Relaxed structures: WSSe

In WSSe, every W atom was replaced by Nb or Mo. Each began in the structure of WSSe, and the atoms and the lattice relaxed within its symmetry.

NbSSe (P3m1), relaxed in PBE+D3(BJ) (VASP):
{"group": "P3m1", "cell": {"a": 3.362, "c": 24.499}, "sites": [["Nb", "1a", 0, 0, 0.4989], ["Nb", "1a", 0, 0, 0.9978], ["Nb", "1b", "1/3", "2/3", 0.2496], ["Nb", "1b", "1/3", "2/3", 0.7475], ["S", "1a", 0, 0, 0.1868], ["S", "1a", 0, 0, 0.3126], ["S", "1a", 0, 0, 0.6858], ["S", "1b", "1/3", "2/3", 0.9361], ["Se", "1a", 0, 0, 0.8181], ["Se", "1b", "1/3", "2/3", 0.0685], ["Se", "1b", "1/3", "2/3", 0.4295], ["Se", "1b", "1/3", "2/3", 0.5687]]}

MoSSe (P3m1), relaxed in PBE+D3(BJ) (VASP):
{"group": "P3m1", "cell": {"a": 3.211, "c": 24.781}, "sites": [["Mo", "1a", 0, 0, 0.499], ["Mo", "1a", 0, 0, 0.9984], ["Mo", "1b", "1/3", "2/3", 0.2492], ["Mo", "1b", "1/3", "2/3", 0.7484], ["S", "1a", 0, 0, 0.1869], ["S", "1a", 0, 0, 0.3117], ["S", "1a", 0, 0, 0.6866], ["S", "1b", "1/3", "2/3", 0.9366], ["Se", "1a", 0, 0, 0.8175], ["Se", "1b", "1/3", "2/3", 0.0675], ["Se", "1b", "1/3", "2/3", 0.4305], ["Se", "1b", "1/3", "2/3", 0.5677]]}
